NdAgSeTe (R-3m)

This crystal was modelled from LaAgSeTe (R-3m) by replacing La by Nd.

The geometry is from PBEsol (VASP, 500 eV cutoff) under symmetry constraints. Values from the machine-learned potential MACE-MPA-0+D3(BJ) follow a separate relaxation.

Computing times, on virtual CPUs of a shared Intel Xeon server
Method | k-points | One run
PBEsol (VASP) | 6×6×6 | 4.4 min on 6 CPUs
r2SCAN0 (VASP) | 3×3×3 | 8.7 min on 16 CPUs
HSE06 (VASP) | 3×3×3 | 7.8 min on 16 CPUs
MACE-MPA-0+D3(BJ) | n/a | under 1 s on 1 CPU
One run is the wall time to compute the 8-atom cell from scratch, at fixed geometry with those k-points, plus any analysis of its bands, orbitals and charges, which differs between methods.

PBEsol: Without U the 4f levels lie too near the Fermi level. The spins were started parallel, and another order may lie lower.

Property | Method and value
Formation energy (eV/atom) | PBEsol gives −1.062, MACE-MPA-0+D3(BJ) gives −1.089
Spin moment per atom (μB) | PBEsol gives 0.75
Volume per atom (Å³) | PBEsol gives 27.01, MACE-MPA-0+D3(BJ) gives 27.87

It has no band gap in PBEsol.

At 0 K, MACE-MPA-0+D3(BJ) finds it unstable against strain.

The crystal is trigonal (R-3m). Its primitive cell in JSON:
{"lattice_angstrom": [[-2.3258, 4.0284, 0.0], [2.3258, 4.0284, 0.0], [-2.3258, -1.3428, -11.5304]], "species": ["Se", "Se", "Ag", "Ag", "Te", "Te", "Nd", "Nd"], "fractional": [[0.3038, 0.3924, 0.0885], [0.6962, 0.6076, 0.9115], [0.1952, 0.6097, 0.4145], [0.8048, 0.3903, 0.5855], [0.1128, 0.7744, 0.6617], [0.8872, 0.2256, 0.3383], [0.39, 0.22, 0.83], [0.61, 0.78, 0.17]]}

Nd has 4 Se at 2.85 to 2.98 and 3 Te at 3.31 Å; Ag has 4 Te at 2.83 to 2.85 Å.